Relaxed structures: In2GaAl3Sb6

One point defect at a time was put into In2GaAl3Sb6: In vacancy; Sb vacancy (site 1 of 3); Sb vacancy (site 3 of 3). The perfect cell has 36 atoms. Its lattice was held, and the atoms relaxed.

In2GaAl3Sb6 (P1), relaxed in r2SCAN:
36
Lattice="4.2326 -3.145 8.4456 -2.7938 6.29 8.4528 -7.0264 -9.4351 0.0071" pbc="T T T"
Sb -5.016 -6.838 0.759
In -2.803 -5.246 1.451
Sb -0.622 -0.592 2.155
Al -5.633 -8.382 2.855
Sb -3.514 -3.578 3.604
Ga -1.397 -2.092 4.226
Sb 0.72 -3.577 4.849
Sb -6.306 -6.722 4.856
Al -4.187 -5.237 5.605
Sb -2.171 -6.883 6.298
Sb -2.171 -0.593 6.298
In 0.009 -5.246 7.001
In -7.018 -2.101 7.008
In 0.009 1.044 7.001
Sb -4.803 -9.982 7.7
Sb -4.803 -3.692 7.7
Sb -4.803 2.598 7.7
Al -2.794 -8.393 8.453
Al -2.794 -2.103 8.453
Al -2.794 4.187 8.453
Sb -0.784 -3.693 9.205
Sb -0.784 2.597 9.205
In -5.597 -5.246 9.904
In 1.43 -2.101 9.897
Sb -3.416 -6.882 10.608
Sb -3.416 -0.592 10.608
Al -1.4 -5.237 11.301
Al -1.4 1.053 11.301
Sb 0.718 -0.433 12.049
Sb -6.308 -3.578 12.056
Ga -4.191 -8.382 12.679
Ga -4.191 -2.092 12.679
Sb -2.074 -3.577 13.302
Al -6.981 -5.237 14.058
Al 0.045 -2.092 14.051
Sb -4.965 -6.883 14.75

In2GaAl3Sb6 (P1), relaxed in PBEsol:
36
Lattice="4.215 -3.131 8.4135 -2.78 6.2621 8.4195 -6.9949 -9.3931 0.006" pbc="T T T"
Sb -4.992 -6.809 0.753
In -2.792 -5.222 1.446
Sb -0.622 -0.589 2.147
Al -5.608 -8.346 2.844
Sb -3.497 -3.562 3.589
Ga -1.391 -2.082 4.209
Sb -6.278 -6.692 4.836
Sb 0.717 -3.561 4.83
Al -4.167 -5.215 5.583
Sb -2.158 -6.853 6.272
Sb -2.158 -0.591 6.272
In 0.012 -5.222 6.973
In -6.983 -2.091 6.979
In 0.012 1.04 6.973
Sb -4.782 -9.938 7.672
Sb -4.782 -3.676 7.672
Sb -4.782 2.586 7.672
Al -2.78 -8.353 8.42
Al -2.78 -2.091 8.42
Al -2.78 4.171 8.42
Sb -0.777 -3.678 9.167
Sb -0.777 2.585 9.167
In -5.572 -5.222 9.865
In 1.423 -2.091 9.859
Sb -3.402 -6.851 10.567
Sb -3.402 -0.589 10.567
Al -1.393 -5.215 11.257
Al -1.393 1.047 11.257
Sb -6.277 -3.562 12.008
Sb 0.718 -0.431 12.002
Ga -4.171 -8.344 12.629
Ga -4.171 -2.082 12.629
Sb -2.063 -3.561 13.25
Al -6.947 -5.215 14.003
Al 0.048 -2.084 13.997
Sb -4.938 -6.853 14.692

In2GaAl3Sb6 (P1), relaxed in r2SCAN+rVV10:
36
Lattice="4.2158 -3.1324 8.4125 -2.7809 6.2649 8.4187 -6.9967 -9.3973 0.0062" pbc="T T T"
Sb -4.995 -6.811 0.755
In -2.792 -5.226 1.446
Sb -0.62 -0.591 2.148
Al -5.61 -8.348 2.844
Sb -3.498 -3.562 3.588
Ga -1.391 -2.083 4.209
Sb -6.28 -6.694 4.837
Sb 0.717 -3.562 4.831
Al -4.168 -5.216 5.581
Sb -2.161 -6.856 6.271
Sb -2.161 -0.591 6.271
In 0.011 -5.226 6.973
In -6.986 -2.093 6.979
In 0.011 1.039 6.973
Sb -4.782 -9.943 7.67
Sb -4.782 -3.679 7.67
Sb -4.782 2.586 7.67
Al -2.781 -8.357 8.419
Al -2.781 -2.092 8.419
Al -2.781 4.173 8.419
Sb -0.779 -3.679 9.167
Sb -0.779 2.586 9.167
In -5.572 -5.226 9.864
In 1.424 -2.093 9.858
Sb -3.401 -6.856 10.567
Sb -3.401 -0.591 10.567
Al -1.394 -5.216 11.257
Al -1.394 1.049 11.257
Sb -6.279 -3.562 12.007
Sb 0.718 -0.43 12
Ga -4.172 -8.348 12.628
Ga -4.172 -2.083 12.628
Sb -2.064 -3.562 13.249
Al -6.949 -5.216 14
Al 0.048 -2.083 13.994
Sb -4.941 -6.856 14.689

A neutral In vacancy in In2GaAl3Sb6 (P1), 36-atom cell, relaxed in r2SCAN:
35
Lattice="4.2326 -3.145 8.4456 -2.7938 6.29 8.4528 -7.0264 -9.4351 0.0071" pbc="T T T"
Sb -5.04 -6.828 0.769
In -2.812 -5.259 1.484
Sb -0.627 -0.576 2.148
Al -5.574 -8.43 2.862
Sb -3.542 -3.576 3.648
Ga -1.405 -2.064 4.233
Sb -6.307 -6.704 4.839
Sb 0.719 -3.58 4.844
Al -4.225 -5.195 5.711
Sb -2.19 -6.907 6.251
Sb -2.181 -0.596 6.35
In 0.01 -5.273 6.988
In -6.927 -2.2 7.09
In -0.035 1.165 7.085
Sb -4.826 -9.937 7.628
Sb -4.773 2.595 7.731
Sb -4.878 -3.969 8.054
Al -2.83 -8.345 8.447
Al -2.873 -2.191 8.448
Al -2.715 4.172 8.469
Sb -0.776 -3.698 9.201
Sb -0.54 2.825 9.321
In 1.436 -2.07 9.844
Sb -3.593 -6.723 10.497
Sb -3.393 -0.607 10.595
Al -1.37 1.114 11.231
Al -1.451 -5.255 11.279
Sb -6.236 -3.758 11.784
Sb 0.717 -0.42 12.033
Ga -4.201 -8.303 12.599
Ga -4.223 -2.18 12.621
Sb -2.071 -3.62 13.341
Al -6.956 -5.197 13.956
Al 0.044 -2.095 14.05
Sb -4.962 -6.866 14.746

A neutral In vacancy in In2GaAl3Sb6 (P1), 36-atom cell, relaxed in PBEsol:
35
Lattice="4.215 -3.131 8.4135 -2.78 6.2621 8.4195 -6.9949 -9.3931 0.006" pbc="T T T"
Sb -5.022 -6.797 0.774
In -2.803 -5.237 1.5
Sb -0.625 -0.574 2.135
Al -5.531 -8.41 2.859
Sb -3.541 -3.559 3.657
Ga -1.403 -2.051 4.218
Sb -6.28 -6.674 4.821
Sb 0.719 -3.567 4.816
Al -4.221 -5.167 5.73
Sb -2.183 -6.881 6.219
Sb -2.171 -0.597 6.34
In 0.018 -5.259 6.955
In -6.892 -2.2 7.077
In -0.047 1.176 7.074
Sb -4.802 -9.882 7.574
Sb -4.74 2.58 7.716
Sb -4.903 -4.012 8.121
Al -2.824 -8.287 8.428
Al -2.887 -2.205 8.417
Al -2.674 4.147 8.437
Sb -0.773 -3.688 9.161
Sb -0.441 2.885 9.301
In 1.432 -2.054 9.786
Sb -3.655 -6.63 10.425
Sb -3.367 -0.603 10.552
Al -1.464 -5.244 11.231
Al -1.344 1.13 11.155
Sb -6.17 -3.79 11.653
Sb 0.719 -0.415 11.977
Ga -4.17 -8.255 12.524
Ga -4.205 -2.183 12.562
Sb -2.061 -3.614 13.298
Al -6.911 -5.171 13.87
Al 0.045 -2.086 13.995
Sb -4.933 -6.84 14.677

A neutral Sb vacancy (site 1 of 3) in In2GaAl3Sb6 (P1), 36-atom cell, relaxed in r2SCAN:
35
Lattice="4.2326 -3.145 8.4456 -2.7938 6.29 8.4528 -7.0264 -9.4351 0.0071" pbc="T T T"
Sb -5.036 -6.901 0.799
Sb -0.751 -0.457 2.02
Al -5.7 -8.424 2.946
Sb -3.536 -3.594 3.604
Ga -1.458 -2.006 4.155
Sb 0.651 -3.561 4.824
Sb -6.338 -6.866 5.046
Al -4.276 -5.244 5.649
Al 2.697 -2.186 5.925
Sb -2.23 -6.903 6.293
Sb -2.142 -0.575 6.312
In -0.054 -5.215 7.01
In -7.033 -2.13 6.988
In 0.256 0.726 7.292
Sb -4.851 -3.723 7.799
Al -2.814 -2.119 8.438
Al -2.799 4.175 8.477
Al -2.502 -8.131 8.629
In 1.635 -1.725 8.884
Sb -0.676 -3.548 9.173
Sb -0.816 2.542 9.236
In -5.589 1.072 9.847
In -5.695 -5.271 10.043
Sb -3.454 -0.613 10.623
Sb -3.407 -6.816 10.738
Al -1.32 -5.131 11.283
Al -1.368 1.004 11.332
Sb 0.822 -0.546 11.721
Sb -6.424 -3.656 12.292
Ga -4.217 -8.502 12.716
Ga -4.24 -2.153 12.682
Sb -2.049 -3.549 13.323
Al 0.136 -2.044 13.91
Sb -4.987 -6.932 14.763
Sb -0.575 -0.524 16.043

A neutral Sb vacancy (site 1 of 3) in In2GaAl3Sb6 (P1), 36-atom cell, relaxed in PBEsol:
35
Lattice="4.215 -3.131 8.4135 -2.78 6.2621 8.4195 -6.9949 -9.3931 0.006" pbc="T T T"
Sb -5.028 -6.876 0.787
In -2.801 -5.191 1.371
Sb -0.75 -0.453 2.012
Al -5.671 -8.385 2.936
Sb -3.52 -3.58 3.584
Ga -1.453 -1.996 4.138
Sb 0.653 -3.536 4.807
Sb -6.318 -6.834 5.033
Al -4.257 -5.22 5.626
Al 2.669 -2.144 5.944
Sb -2.226 -6.878 6.272
Sb -2.104 -0.565 6.295
In -0.066 -5.185 6.986
In -6.993 -2.131 6.963
In 0.306 0.716 7.261
Sb -4.82 -3.711 7.784
Al -2.788 -2.103 8.412
Al -2.785 4.156 8.438
Al -2.596 -8.163 8.573
In 1.682 -1.691 8.85
Sb -0.635 -3.504 9.145
Sb -0.805 2.518 9.189
In -5.674 -5.254 10.021
Sb -3.45 -0.603 10.582
Sb -3.391 -6.789 10.699
Al -1.308 -5.103 11.23
Al -1.359 0.993 11.291
Sb 0.832 -0.561 11.643
Sb -6.398 -3.643 12.26
Ga -4.22 -2.141 12.633
Ga -4.207 -8.462 12.665
Sb -2.036 -3.535 13.274
Al 0.151 -2.039 13.844
Sb -4.972 -6.891 14.7
Sb -0.576 -0.517 15.965

A neutral Sb vacancy (site 3 of 3) in In2GaAl3Sb6 (P1), 36-atom cell, relaxed in r2SCAN:
35
Lattice="4.2326 -3.145 8.4456 -2.7938 6.29 8.4528 -7.0264 -9.4351 0.0071" pbc="T T T"
Sb -5.02 -6.734 0.672
In -2.754 -5.238 1.506
Sb -0.636 -0.636 2.115
Al -6.038 -8.072 2.688
Sb -3.503 -3.591 3.693
Ga -1.379 -2.08 4.269
Sb 0.718 -3.632 4.799
Sb -6.297 -6.711 4.928
Al -4.185 -5.221 5.767
Sb -2.185 -7.011 6.104
Sb -2.141 -0.576 6.336
In -0.004 -5.34 6.938
In -6.93 -2.157 7.006
In 0.034 1.082 7.125
Sb -4.727 -10.023 7.473
Sb -4.767 2.579 7.691
Sb -4.897 -3.823 8.042
Al -2.869 -8.298 8.378
Al -2.832 -2.159 8.425
Al -2.702 4.13 8.43
Sb -0.79 -3.759 9.15
Sb -0.578 2.764 9.346
In 1.428 -2.105 9.732
Sb -3.498 -6.778 10.598
Sb -3.38 -0.634 10.566
In -5.665 -4.79 10.958
Al -1.378 1.047 11.228
Al -1.369 -5.278 11.306
Sb 0.749 -0.461 11.968
Ga -4.331 -2.391 12.395
Ga -4.167 -8.379 12.618
Sb -2.061 -3.604 13.285
Al -6.89 -5.331 13.761
Al 0.066 -2.108 14.012
Sb -4.921 -6.901 14.718

A neutral Sb vacancy (site 3 of 3) in In2GaAl3Sb6 (P1), 36-atom cell, relaxed in PBEsol:
35
Lattice="4.215 -3.131 8.4135 -2.78 6.2621 8.4195 -6.9949 -9.3931 0.006" pbc="T T T"
Sb -4.997 -6.694 0.659
In -2.744 -5.216 1.509
Sb -0.631 -0.644 2.104
Al -5.98 -8.055 2.68
Sb -3.492 -3.574 3.69
Ga -1.372 -2.07 4.257
Sb 0.719 -3.617 4.781
Sb -6.265 -6.682 4.913
Al -4.166 -5.199 5.762
Sb -2.168 -6.985 6.065
Sb -2.131 -0.569 6.317
In 0 -5.321 6.91
In -6.891 -2.152 6.98
In 0.043 1.078 7.104
Sb -4.698 -9.985 7.433
Sb -4.743 2.563 7.666
Sb -4.888 -3.827 8.043
Al -2.863 -8.249 8.342
Al -2.827 -2.152 8.394
Al -2.678 4.11 8.39
Sb -0.785 -3.744 9.111
Sb -0.543 2.77 9.313
In 1.432 -2.099 9.689
Sb -3.502 -6.733 10.549
Sb -3.367 -0.637 10.535
In -5.653 -4.747 10.933
Al -1.367 1.046 11.177
Al -1.368 -5.256 11.262
Sb 0.751 -0.46 11.914
Ga -4.342 -2.399 12.338
Ga -4.143 -8.343 12.562
Sb -2.067 -3.585 13.233
Al -6.848 -5.29 13.675
Al 0.063 -2.1 13.953
Sb -4.896 -6.863 14.652

A neutral Sb vacancy (site 3 of 3) in In2GaAl3Sb6 (P1), 36-atom cell, relaxed in r2SCAN+rVV10:
35
Lattice="4.2158 -3.1324 8.4125 -2.7809 6.2649 8.4187 -6.9967 -9.3973 0.0062" pbc="T T T"
Sb -4.997 -6.707 0.671
In -2.744 -5.217 1.506
Sb -0.629 -0.639 2.107
Al -5.984 -8.061 2.686
Sb -3.491 -3.576 3.687
Ga -1.372 -2.073 4.253
Sb 0.717 -3.617 4.782
Sb -6.267 -6.688 4.91
Al -4.169 -5.203 5.755
Sb -2.173 -6.988 6.073
Sb -2.133 -0.574 6.311
In -0.001 -5.324 6.908
In -6.902 -2.148 6.976
In 0.036 1.077 7.103
Sb -4.702 -9.987 7.434
Sb -4.744 2.566 7.663
Sb -4.884 -3.813 8.023
Al -2.86 -8.262 8.347
Al -2.821 -2.151 8.391
Al -2.685 4.114 8.393
Sb -0.784 -3.748 9.111
Sb -0.561 2.762 9.311
In 1.429 -2.099 9.687
Sb -3.364 -0.633 10.528
Sb -3.496 -6.743 10.553
In -5.648 -4.747 10.921
Al -1.368 1.045 11.183
Al -1.366 -5.258 11.261
Sb 0.752 -0.461 11.916
Ga -4.328 -2.385 12.339
Ga -4.145 -8.347 12.565
Sb -2.062 -3.585 13.23
Al -6.855 -5.294 13.68
Al 0.064 -2.1 13.953
Sb -4.902 -6.87 14.652
